Relaxed structures: Bi2Sb2STe5

In Bi2Sb2STe5, every Sb atom was replaced by Sc, Ga, As or In. Each began in the structure of Bi2Sb2STe5, and the atoms and the lattice relaxed within its symmetry.

Bi2Sb2STe5 (R3m), relaxed in r2SCAN+rVV10:
{"group": "R3m", "cell": {"a": 4.283, "c": 60.824}, "sites": [["Bi", "3a", 0, 0, 0.3023], ["Bi", "3a", 0, 0, 0.7961], ["S", "3a", 0, 0, 0.1083], ["Sb", "3a", 0, 0, 0.1966], ["Sb", "3a", 0, 0, 0.7026], ["Te", "3a", 0, 0, 0.0029], ["Te", "3a", 0, 0, 0.3968], ["Te", "3a", 0, 0, 0.4969], ["Te", "3a", 0, 0, 0.6063], ["Te", "3a", 0, 0, 0.8911]]}

Bi2Sb2STe5 (R3m), relaxed in rVV10:
{"group": "R3m", "cell": {"a": 4.38, "c": 60.291}, "sites": [["Bi", "3a", 0, 0, 0.2048], ["Bi", "3a", 0, 0, 0.6983], ["S", "3a", 0, 0, 0.8932], ["Sb", "3a", 0, 0, 0.2961], ["Sb", "3a", 0, 0, 0.8027], ["Te", "3a", 0, 0, 0.1075], ["Te", "3a", 0, 0, 0.3951], ["Te", "3a", 0, 0, 0.5035], ["Te", "3a", 0, 0, 0.6014], ["Te", "3a", 0, 0, 0.9972]]}

Bi2Sc2STe5 (R3m), relaxed in rVV10:
{"group": "R3m", "cell": {"a": 4.256, "c": 60.705}, "sites": [["Bi", "3a", 0, 0, 0.2042], ["Bi", "3a", 0, 0, 0.698], ["S", "3a", 0, 0, 0.8924], ["Sc", "3a", 0, 0, 0.2972], ["Sc", "3a", 0, 0, 0.8032], ["Te", "3a", 0, 0, 0.1115], ["Te", "3a", 0, 0, 0.3944], ["Te", "3a", 0, 0, 0.4999], ["Te", "3a", 0, 0, 0.6055], ["Te", "3a", 0, 0, 0.9938]]}

Bi2Ga2STe5 (R3m), unstable to distortion according to a learned potential, relaxed in rVV10:
{"group": "R3m", "cell": {"a": 4.252, "c": 58.967}, "sites": [["Bi", "3a", 0, 0, 0.2039], ["Bi", "3a", 0, 0, 0.6977], ["Ga", "3a", 0, 0, 0.2945], ["Ga", "3a", 0, 0, 0.8012], ["S", "3a", 0, 0, 0.8942], ["Te", "3a", 0, 0, 0.1114], ["Te", "3a", 0, 0, 0.3962], ["Te", "3a", 0, 0, 0.5008], ["Te", "3a", 0, 0, 0.6053], ["Te", "3a", 0, 0, 0.9948]]}

Bi2As2STe5 (R3m), relaxed in rVV10:
{"group": "R3m", "cell": {"a": 4.267, "c": 59.057}, "sites": [["As", "3a", 0, 0, 0.2958], ["As", "3a", 0, 0, 0.8024], ["Bi", "3a", 0, 0, 0.2041], ["Bi", "3a", 0, 0, 0.6976], ["S", "3a", 0, 0, 0.8945], ["Te", "3a", 0, 0, 0.1097], ["Te", "3a", 0, 0, 0.3962], ["Te", "3a", 0, 0, 0.5013], ["Te", "3a", 0, 0, 0.6035], ["Te", "3a", 0, 0, 0.9949]]}

Bi2In2STe5 (R3m), relaxed in rVV10:
{"group": "R3m", "cell": {"a": 4.373, "c": 59.377}, "sites": [["Bi", "3a", 0, 0, 0.3018], ["Bi", "3a", 0, 0, 0.7954], ["In", "3a", 0, 0, 0.1981], ["In", "3a", 0, 0, 0.7045], ["S", "3a", 0, 0, 0.107], ["Te", "3a", 0, 0, 0.0041], ["Te", "3a", 0, 0, 0.3962], ["Te", "3a", 0, 0, 0.4978], ["Te", "3a", 0, 0, 0.6049], ["Te", "3a", 0, 0, 0.8902]]}

Bi2As2STe5 (R3m), held on the lattice of Bi2Sb2STe5, relaxed in r2SCAN+rVV10 (doubtful: two programs disagree under rVV10):
{"group": "R3m", "cell": {"a": 4.281, "c": 60.856}, "sites": [["As", "3a", 0, 0, 0.2985], ["As", "3a", 0, 0, 0.8041], ["Bi", "3a", 0, 0, 0.2022], ["Bi", "3a", 0, 0, 0.6963], ["S", "3a", 0, 0, 0.8903], ["Te", "3a", 0, 0, 0.1129], ["Te", "3a", 0, 0, 0.3926], ["Te", "3a", 0, 0, 0.5006], ["Te", "3a", 0, 0, 0.6077], ["Te", "3a", 0, 0, 0.995]]}

Bi2As2STe5 (R3m), held on the lattice of Bi2Sb2STe5, relaxed in rVV10 (doubtful: two programs disagree under rVV10):
{"group": "R3m", "cell": {"a": 4.379, "c": 60.287}, "sites": [["As", "3a", 0, 0, 0.1969], ["As", "3a", 0, 0, 0.7034], ["Bi", "3a", 0, 0, 0.3029], ["Bi", "3a", 0, 0, 0.7964], ["S", "3a", 0, 0, 0.1075], ["Te", "3a", 0, 0, 0.005], ["Te", "3a", 0, 0, 0.3948], ["Te", "3a", 0, 0, 0.4987], ["Te", "3a", 0, 0, 0.6057], ["Te", "3a", 0, 0, 0.8887]]}
